Trigonal Ba4Cd4P4BrCl3 from first principles

This crystal was derived from BaSrPCl (R3m) by replacing Sr by Cd, then replacing 25% of the Cl by Br in an ordered pattern.

Method
Quantum ESPRESSO relaxed the cell in rev-vdW-DF2, with SPMS 1.0 norm-conserving PBE pseudopotentials, cutoffs of 50 Ry for the orbitals and 200 Ry for the density, and Gaussian smearing of 0.02 eV. That geometry also served for the hybrid HSE06+D3(BJ) (VASP).

Computing times, on virtual CPUs of a shared Intel Xeon server
Method | k-points | One run
rev-vdW-DF2 (Quantum ESPRESSO) | 4×4×4 | 3.7 min on 8 CPUs
r2SCAN+D3(BJ) (VASP) | 4×4×4 | not given
HSE06+D3(BJ) (VASP) | 2×2×2 | not given
One run is the wall time to compute the 16-atom cell from scratch, at fixed geometry with those k-points, plus any analysis of its bands, orbitals and charges, which differs between methods.

The formation energy's elemental references include the Br2 molecule and orthorhombic P.

Structure
The crystal is trigonal (R3m). Its primitive cell in extended XYZ format, in Å:
16
Lattice="0 5.1137 6.9973 -4.4286 2.5568 -6.9973 -4.4286 -2.5568 6.9973" pbc="T T T"
P -4.429 2.557 -2.004
P -4.429 -0.003 5.091
P -6.645 3.837 5.091
P -2.212 3.837 5.091
Br -4.429 2.557 8.931
Cl -4.429 5.075 1.751
Cl -2.248 1.298 1.751
Cl -6.609 1.298 1.751
Cd -4.429 5.132 -2.551
Cd -4.429 2.557 4.469
Cd -6.659 1.269 -2.551
Cd -2.198 1.269 -2.551
Ba -4.429 2.557 -6.852
Ba -4.429 0.028 0.037
Ba -6.619 3.821 0.037
Ba -2.238 3.821 0.037

Stability
At 0 K, the machine-learned potential PET-MAD-S 1.6+D3(BJ) finds no imaginary vibration at the zone centre.

Properties
Band gap (eV): rev-vdW-DF2 gives 1.18, HSE06+D3(BJ) gives 2.03
Formation energy (eV/atom): rev-vdW-DF2 gives −1.230
Volume per atom (Å³): rev-vdW-DF2 gives 29.71

In rev-vdW-DF2 the gap is nearly direct in this ordered cell; the valence edge is mainly P p; the conduction edge is mainly Cd s and P s.